Relaxed structures: Cu2GaAlS4

Biaxial strain was applied to Cu2GaAlS4 in the (001) plane. Positive strain is tensile. The atoms and the rest of the lattice relaxed, so that the only stress is the imposed one.

Cu2GaAlS4 (I-4), relaxed in PBE (GPAW):
{"group": "I-4", "cell": {"a": 5.373, "c": 10.625}, "sites": [["Al", "2b", 0, 0, 0.5], ["Cu", "2a", 0, 0, 0], ["Cu", "2d", 0, 0.5, 0.75], ["Ga", "2c", 0, 0.5, 0.25], ["S", "8g", 0.2461, 0.2479, 0.6232]]}

Cu2GaAlS4 (I-4), +0.75% biaxial strain in the (001) plane, relaxed in PBE (GPAW):
{"group": "I-4", "cell": {"a": 5.413, "c": 10.531}, "sites": [["Al", "2b", 0, 0, 0.5], ["Cu", "2a", 0, 0, 0], ["Cu", "2d", 0, 0.5, 0.75], ["Ga", "2c", 0, 0.5, 0.25], ["S", "8g", 0.2461, 0.2474, 0.6231]]}

Cu2GaAlS4 (I-4), +1.5% biaxial strain in the (001) plane, relaxed in PBE (GPAW) (doubtful):
{"group": "I-4", "cell": {"a": 5.453, "c": 10.436}, "sites": [["Al", "2b", 0, 0, 0.5], ["Cu", "2a", 0, 0, 0], ["Cu", "2d", 0, 0.5, 0.75], ["Ga", "2c", 0, 0.5, 0.25], ["S", "8g", 0.2461, 0.2468, 0.6231]]}

Cu2GaAlS4 (I-4), +2.25% biaxial strain in the (001) plane, relaxed in PBE (GPAW) (doubtful):
{"group": "I-4", "cell": {"a": 5.494, "c": 10.34}, "sites": [["Al", "2b", 0, 0, 0.5], ["Cu", "2a", 0, 0, 0], ["Cu", "2d", 0, 0.5, 0.75], ["Ga", "2c", 0, 0.5, 0.25], ["S", "8g", 0.2461, 0.2462, 0.6231]]}

Cu2GaAlS4 (I-4), +2.25% biaxial strain in the (001) plane, other dimensions held, relaxed in PBE (GPAW) (doubtful):
{"group": "I-4", "cell": {"a": 5.494, "c": 10.625}, "sites": [["Al", "2b", 0, 0, 0.5], ["Cu", "2a", 0, 0, 0], ["Cu", "2d", 0, 0.5, 0.75], ["Ga", "2c", 0, 0.5, 0.25], ["S", "8g", 0.2455, 0.754, 0.3769]]}
